Monoclinic Ga8Te2Se5S from first principles

The starting structure is that of GaSe (P6_3/mmc), with 1/8 of the Se replaced by S and 1/4 of the Se replaced by Te in one ordered arrangement.

Structure relaxed by PBE+D3(BJ) in the program VASP. Also run on that structure: the hybrid HSE06 (VASP). Relaxed separately: the machine-learned potential MACE-MPA-0+D3(BJ).

Computing times, on virtual CPUs of a shared server
Method | k-points | One run
PBE+D3(BJ) (VASP) | 4×6×2 | 3.6 min on 6 CPUs
HSE06 (VASP) | 2×4×1 | 13 min on 8 CPUs
MACE-MPA-0+D3(BJ) | n/a | under 1 s on 1 CPU
One run is the wall time to compute the 16-atom cell from scratch, at fixed geometry with those k-points, plus any analysis of its bands, orbitals and charges, which differs between methods.

Spin-orbit coupling is left out of the properties listed below, though the crystal holds Te. The formation energy's elemental references include the S8 molecule.

Property | Method and value
Band gap (eV) | PBE+D3(BJ) gives 0.57, HSE06 gives 1.37
Formation energy (eV/atom) | PBE+D3(BJ) gives −0.491, MACE-MPA-0+D3(BJ) gives −0.534
Volume per atom (Å³) | PBE+D3(BJ) gives 25.65, MACE-MPA-0+D3(BJ) gives 25.70
Bulk modulus (GPa) | MACE-MPA-0+D3(BJ) gives 34

In PBE+D3(BJ) the gap is direct; the valence edge is mainly Se p and Ga p.

At 0 K, MACE-MPA-0+D3(BJ) finds no imaginary vibration in a supercell of 64 atoms.

The crystal is monoclinic (Pm). Its primitive cell in extended XYZ format, in Å:
16
Lattice="6.6156 0 0.0272 0 -3.8344 0 -0.0686 0 -16.1814" pbc="T T T"
S 4.321 -1.917 -9.868
Ga 2.132 -1.917 -13.321
Ga 1.088 0 -5.254
Ga 1.147 0 -2.818
Ga 2.154 -1.917 -10.874
Ga 5.427 0 -13.312
Ga 4.465 -1.917 -5.264
Ga 4.388 -1.917 -2.829
Ga 5.388 0 -10.86
Se 1.032 0 -14.476
Se 1.008 0 -9.74
Se 2.219 -1.917 -1.663
Se 5.544 0 -6.409
Se 4.336 -1.917 -14.474
Te 2.222 -1.917 -6.65
Te 5.506 0 -1.421